Relaxed structures: AgNiIn2

Hydrostatic pressure was applied to AgNiIn2. The atoms and the lattice relaxed at each pressure.

AgNiIn2 (P3m1), unstable to distortion according to a learned potential, relaxed in r2SCAN (VASP):
{"group": "P3m1", "cell": {"a": 3.193, "c": 8.688}, "sites": [["Ag", "1c", "2/3", "1/3", 0.7811], ["In", "1a", 0, 0, 0.5144], ["In", "1b", "1/3", "2/3", 0.2058], ["Ni", "1a", 0, 0, 0.9986]]}

AgNiIn2 (P3m1), at 4 GPa, relaxed in r2SCAN (VASP):
{"group": "P3m1", "cell": {"a": 3.125, "c": 8.632}, "sites": [["Ag", "1c", "2/3", "1/3", 0.7789], ["In", "1a", 0, 0, 0.5134], ["In", "1b", "1/3", "2/3", 0.2091], ["Ni", "1a", 0, 0, 0.9987]]}

AgNiIn2 (P3m1), at 4 GPa, relaxed in PBEsol (VASP):
{"group": "P3m1", "cell": {"a": 3.083, "c": 8.631}, "sites": [["Ag", "1c", "2/3", "1/3", 0.7777], ["In", "1a", 0, 0, 0.5141], ["In", "1b", "1/3", "2/3", 0.2103], ["Ni", "1a", 0, 0, 0.9979]]}

AgNiIn2 (P3m1), at 8 GPa, relaxed in r2SCAN (VASP):
{"group": "P3m1", "cell": {"a": 3.07, "c": 8.602}, "sites": [["Ag", "1c", "2/3", "1/3", 0.7775], ["In", "1a", 0, 0, 0.5126], ["In", "1b", "1/3", "2/3", 0.2112], ["Ni", "1a", 0, 0, 0.9987]]}

AgNiIn2 (P3m1), at 8 GPa, relaxed in PBEsol (VASP):
{"group": "P3m1", "cell": {"a": 3.033, "c": 8.59}, "sites": [["Ag", "1c", "2/3", "1/3", 0.7764], ["In", "1a", 0, 0, 0.5133], ["In", "1b", "1/3", "2/3", 0.2123], ["Ni", "1a", 0, 0, 0.998]]}

AgNiIn2 (P3m1), at 12 GPa, relaxed in r2SCAN (VASP):
{"group": "P3m1", "cell": {"a": 3.026, "c": 8.566}, "sites": [["Ag", "1c", "2/3", "1/3", 0.7764], ["In", "1a", 0, 0, 0.5121], ["In", "1b", "1/3", "2/3", 0.2127], ["Ni", "1a", 0, 0, 0.9987]]}

AgNiIn2 (P3m1), at 12 GPa, relaxed in PBEsol (VASP):
{"group": "P3m1", "cell": {"a": 2.994, "c": 8.547}, "sites": [["Ag", "1c", "2/3", "1/3", 0.7755], ["In", "1a", 0, 0, 0.5127], ["In", "1b", "1/3", "2/3", 0.2137], ["Ni", "1a", 0, 0, 0.9981]]}

AgNiIn2 (P3m1), at 16 GPa, relaxed in r2SCAN (VASP):
{"group": "P3m1", "cell": {"a": 2.991, "c": 8.53}, "sites": [["Ag", "1c", "2/3", "1/3", 0.7757], ["In", "1a", 0, 0, 0.5117], ["In", "1b", "1/3", "2/3", 0.2139], ["Ni", "1a", 0, 0, 0.9987]]}

AgNiIn2 (P3m1), at 16 GPa, relaxed in PBEsol (VASP):
{"group": "P3m1", "cell": {"a": 2.962, "c": 8.504}, "sites": [["Ag", "1c", "2/3", "1/3", 0.7748], ["In", "1a", 0, 0, 0.5122], ["In", "1b", "1/3", "2/3", 0.2148], ["Ni", "1a", 0, 0, 0.9982]]}
